Relaxed structures: CdBiAsO5

Biaxial strain was applied to CdBiAsO5 in the (001) plane. Positive strain is tensile. The atoms and the rest of the lattice relaxed, so that the only stress is the imposed one.

CdBiAsO5 (P-1), relaxed in r2SCAN (VASP):
{"group": "P-1", "cell": {"a": 5.491, "b": 6.993, "c": 7.045, "alpha": 108.15, "beta": 96.7, "gamma": 110.27}, "sites": [["As", "2i", 0.3524, 0.6277, 0.33], ["Bi", "2i", 0.0827, 0.023, 0.2533], ["Cd", "2i", 0.318, 0.6998, 0.8682], ["O", "2i", 0.1148, 0.3772, 0.2964], ["O", "2i", 0.1964, 0.7178, 0.1738], ["O", "2i", 0.2563, 0.0432, 0.004], ["O", "2i", 0.3668, 0.3802, 0.7418], ["O", "2i", 0.4382, 0.7971, 0.5833]]}

CdBiAsO5 (P-1), -3% biaxial strain in the (001) plane, relaxed in r2SCAN (VASP):
{"group": "P-1", "cell": {"a": 5.328, "b": 6.782, "c": 7.104, "alpha": 107.24, "beta": 95.9, "gamma": 110.26}, "sites": [["As", "2i", 0.3556, 0.6373, 0.3382], ["Bi", "2i", 0.0635, 0.0121, 0.2507], ["Cd", "2i", 0.3122, 0.6951, 0.866], ["O", "2i", 0.1182, 0.3803, 0.3095], ["O", "2i", 0.1885, 0.7118, 0.1699], ["O", "2i", 0.2592, 0.0491, 0.0072], ["O", "2i", 0.3534, 0.3673, 0.735], ["O", "2i", 0.4328, 0.8103, 0.5831]]}

CdBiAsO5 (P-1), -3% biaxial strain in the (001) plane, relaxed in PBEsol (VASP):
{"group": "P-1", "cell": {"a": 5.311, "b": 6.76, "c": 7.114, "alpha": 107.17, "beta": 95.58, "gamma": 110.76}, "sites": [["As", "2i", 0.3585, 0.6381, 0.3393], ["Bi", "2i", 0.061, 0.0087, 0.2504], ["Cd", "2i", 0.3104, 0.6959, 0.8652], ["O", "2i", 0.1156, 0.3782, 0.3129], ["O", "2i", 0.1885, 0.7098, 0.1681], ["O", "2i", 0.2605, 0.0493, 0.007], ["O", "2i", 0.3459, 0.3657, 0.734], ["O", "2i", 0.4372, 0.8149, 0.5851]]}

CdBiAsO5 (P-1), -1.5% biaxial strain in the (001) plane, relaxed in r2SCAN (VASP):
{"group": "P-1", "cell": {"a": 5.411, "b": 6.887, "c": 7.071, "alpha": 107.66, "beta": 96.36, "gamma": 110.26}, "sites": [["As", "2i", 0.3542, 0.6324, 0.3338], ["Bi", "2i", 0.0732, 0.0171, 0.2519], ["Cd", "2i", 0.3153, 0.6974, 0.8668], ["O", "2i", 0.1168, 0.3786, 0.3027], ["O", "2i", 0.1919, 0.7148, 0.1714], ["O", "2i", 0.2577, 0.046, 0.0058], ["O", "2i", 0.3601, 0.3736, 0.7389], ["O", "2i", 0.436, 0.8037, 0.5828]]}

CdBiAsO5 (P-1), -1.5% biaxial strain in the (001) plane, relaxed in PBEsol (VASP):
{"group": "P-1", "cell": {"a": 5.393, "b": 6.865, "c": 7.077, "alpha": 107.52, "beta": 96.05, "gamma": 110.76}, "sites": [["As", "2i", 0.3577, 0.6328, 0.3344], ["Bi", "2i", 0.0701, 0.0129, 0.2513], ["Cd", "2i", 0.3136, 0.6982, 0.8654], ["O", "2i", 0.1149, 0.376, 0.3053], ["O", "2i", 0.1926, 0.7132, 0.1694], ["O", "2i", 0.2591, 0.0461, 0.0055], ["O", "2i", 0.3517, 0.3715, 0.7383], ["O", "2i", 0.4401, 0.8076, 0.5843]]}

CdBiAsO5 (P-1), +1.5% biaxial strain in the (001) plane, relaxed in r2SCAN (VASP):
{"group": "P-1", "cell": {"a": 5.575, "b": 7.022, "c": 7.096, "alpha": 108.69, "beta": 110.26, "gamma": 96.96}, "sites": [["As", "2i", 0.3505, 0.3268, 0.6233], ["Bi", "2i", 0.092, 0.2549, 0.0297], ["Cd", "2i", 0.3205, 0.8701, 0.7022], ["O", "2i", 0.1128, 0.2904, 0.3758], ["O", "2i", 0.2019, 0.1767, 0.7207], ["O", "2i", 0.2548, 0.0018, 0.0406], ["O", "2i", 0.3735, 0.7438, 0.3871], ["O", "2i", 0.4399, 0.5843, 0.7904]]}

CdBiAsO5 (P-1), +1.5% biaxial strain in the (001) plane, relaxed in PBEsol (VASP):
{"group": "P-1", "cell": {"a": 5.558, "b": 7.022, "c": 7.074, "alpha": 108.5, "beta": 110.76, "gamma": 96.68}, "sites": [["As", "2i", 0.3544, 0.3268, 0.6234], ["Bi", "2i", 0.0889, 0.2538, 0.0248], ["Cd", "2i", 0.3189, 0.8682, 0.7026], ["O", "2i", 0.1115, 0.2915, 0.3727], ["O", "2i", 0.2028, 0.1742, 0.7197], ["O", "2i", 0.2564, 0.0013, 0.0407], ["O", "2i", 0.3643, 0.7432, 0.3842], ["O", "2i", 0.4433, 0.5854, 0.7935]]}

CdBiAsO5 (P-1), +3% biaxial strain in the (001) plane, relaxed in r2SCAN (VASP):
{"group": "P-1", "cell": {"a": 5.658, "b": 7.0, "c": 7.201, "alpha": 109.35, "beta": 110.26, "gamma": 97.05}, "sites": [["As", "2i", 0.3487, 0.3241, 0.6194], ["Bi", "2i", 0.1003, 0.2569, 0.0377], ["Cd", "2i", 0.3227, 0.8727, 0.7047], ["O", "2i", 0.1109, 0.2854, 0.3748], ["O", "2i", 0.2076, 0.1802, 0.723], ["O", "2i", 0.2531, 0.9993, 0.038], ["O", "2i", 0.38, 0.7453, 0.394], ["O", "2i", 0.4412, 0.5861, 0.784]]}

CdBiAsO5 (P-1), +3% biaxial strain in the (001) plane, relaxed in PBEsol (VASP):
{"group": "P-1", "cell": {"a": 5.64, "b": 6.998, "c": 7.178, "alpha": 109.11, "beta": 110.76, "gamma": 96.83}, "sites": [["As", "2i", 0.3527, 0.3238, 0.6193], ["Bi", "2i", 0.0977, 0.2555, 0.0326], ["Cd", "2i", 0.3211, 0.8707, 0.7048], ["O", "2i", 0.1097, 0.2854, 0.3714], ["O", "2i", 0.2087, 0.1777, 0.7226], ["O", "2i", 0.2549, 0.9987, 0.0382], ["O", "2i", 0.3705, 0.7445, 0.3906], ["O", "2i", 0.444, 0.587, 0.7867]]}

CdBiAsO5 (P-1), +3% biaxial strain in the (001) plane, other dimensions held, relaxed in r2SCAN (VASP):
{"group": "P-1", "cell": {"a": 5.658, "b": 7.074, "c": 7.201, "alpha": 108.61, "beta": 110.26, "gamma": 96.87}, "sites": [["As", "2i", 0.3521, 0.3248, 0.6183], ["Bi", "2i", 0.1013, 0.2546, 0.0375], ["Cd", "2i", 0.3222, 0.8749, 0.7055], ["O", "2i", 0.1106, 0.2829, 0.3742], ["O", "2i", 0.2154, 0.1844, 0.7271], ["O", "2i", 0.2539, 0.9997, 0.0373], ["O", "2i", 0.3787, 0.7471, 0.3968], ["O", "2i", 0.4441, 0.5833, 0.7771]]}

CdBiAsO5 (P-1), +3% biaxial strain in the (001) plane, other dimensions held, relaxed in PBEsol (VASP):
{"group": "P-1", "cell": {"a": 5.64, "b": 7.08, "c": 7.178, "alpha": 108.45, "beta": 110.76, "gamma": 96.6}, "sites": [["As", "2i", 0.356, 0.3245, 0.6183], ["Bi", "2i", 0.0986, 0.2531, 0.0326], ["Cd", "2i", 0.3208, 0.8731, 0.7058], ["O", "2i", 0.1093, 0.2829, 0.3708], ["O", "2i", 0.2167, 0.1821, 0.7268], ["O", "2i", 0.2555, 0.9991, 0.0374], ["O", "2i", 0.3696, 0.7467, 0.3938], ["O", "2i", 0.4472, 0.5842, 0.7796]]}
